Crystal record: Ca3Ag2Sn2P4 (P-3m1)

The starting structure is a calculated one, made by putting other elements into a structure from the Materials Project or the Crystallography Open Database and relaxing it with the learned potential PET-OMat.

Method
r2SCAN+rVV10: meta-GGA DFT (VASP), gave the structure
HSE06: hybrid DFT (VASP), at the r2SCAN+rVV10 geometry

Computing times, on virtual CPUs of a shared Intel Xeon server
Method | k-points | One run
r2SCAN+rVV10 (VASP) | 9×9×2 | 4 min on 4 CPUs
TM (VASP) | 9×9×2 | 41 min on 2 CPUs
HSE06 (VASP) | 8×8×2 | 14 min on 16 CPUs
One run is the wall time to compute the 11-atom cell from scratch, at fixed geometry with those k-points, plus any analysis of its bands, orbitals and charges, which differs between methods. HSE06 (VASP) takes its exact exchange from every second k-point along each axis.

The formation energy's elemental references include orthorhombic P. HSE06 tends to make a metal's bands too wide and its moments too large, so a GGA is often nearer to measurement. The density of states is a broadened average over interpolated bands, and can be 20% or more from the value at the Fermi level itself.

Properties
Formation energy (eV/atom): r2SCAN+rVV10 gives −0.689
Volume per atom (Å³): r2SCAN+rVV10 gives 23.48
Density of states within 0.4 eV of E_F (states/eV per atom): r2SCAN+rVV10 gives 0.13, HSE06 gives 0.08

It has no band gap in r2SCAN+rVV10. It has none in HSE06 either.

Structure
The crystal is trigonal (P-3m1). Its primitive cell in fractional coordinates:
a, b, c = 4.189, 4.189, 16.997 Å; α, β, γ = 90°, 90°, 120°
P 0.3333 0.6667 0.3334
P 0.6667 0.3333 0.6666
P 0.3333 0.6667 0.8853
P 0.6667 0.3333 0.1147
Ca 0 0 0
Ca 0 0 0.2317
Ca 0 0 0.7683
Ag 0.3333 0.6667 0.117
Ag 0.6667 0.3333 0.883
Sn 0.3333 0.6667 0.5874
Sn 0.6667 0.3333 0.4126